Computed properties of Co3PtSi8 (Cmmm)

Co3PtSi8 was modelled from Co3NiSi8 (Cmmm; itself made from CoSi2 by substitution) by replacing Ni by Pt.

How was it computed?
Structure relaxed by PBEsol in the program VASP. Relaxed separately: the machine-learned potential SevenNet-l3i5.

Computing times, on virtual CPUs of a shared server
Method | k-points | One run
PBEsol (VASP) | 5×5×8 | not given
r2SCAN (Quantum ESPRESSO) | 5×5×8 | 5.9 min on 12 CPUs
SevenNet-l3i5 | n/a | under 1 s on 1 CPU
One run is the wall time to compute the 12-atom cell from scratch, at fixed geometry with those k-points, plus any analysis of its bands, orbitals and charges, which differs between methods.

The density of states is a broadened average over interpolated bands, and can be 20% or more from the value at the Fermi level itself. The properties listed below are for a state with no moment on Co.

What does the calculation predict?
Property | Method and value
Formation energy (eV/atom) | PBEsol gives −0.569, SevenNet-l3i5 gives −0.490
Volume per atom (Å³) | PBEsol gives 13.24, SevenNet-l3i5 gives 13.52
Bulk modulus (GPa) | SevenNet-l3i5 gives 163
Density of states within 0.4 eV of E_F (states/eV per atom) | PBEsol gives 0.28

It has no band gap in PBEsol, and the states at the Fermi level are mainly Co d and Si p. The tight-binding model GFN1-xTB disagrees on the volume per atom, giving 14.59 Å³.

What is known of its stability?
At 0 K, SevenNet-l3i5 finds no imaginary vibration in a supercell of 24 atoms.

Where are the atoms?
Orthorhombic, Cmmm (No. 65), with a = 7.623 Å, b = 10.983 Å, c = 3.796 Å
Si 8q (0.264, 0.1311, 1/2), 4i (0, 0.1403, 0), 4i (0, 0.3775, 0)
Co 4e (1/4, 1/4, 0), 2c (0, 1/2, 1/2)
Pt 2d (0, 0, 1/2)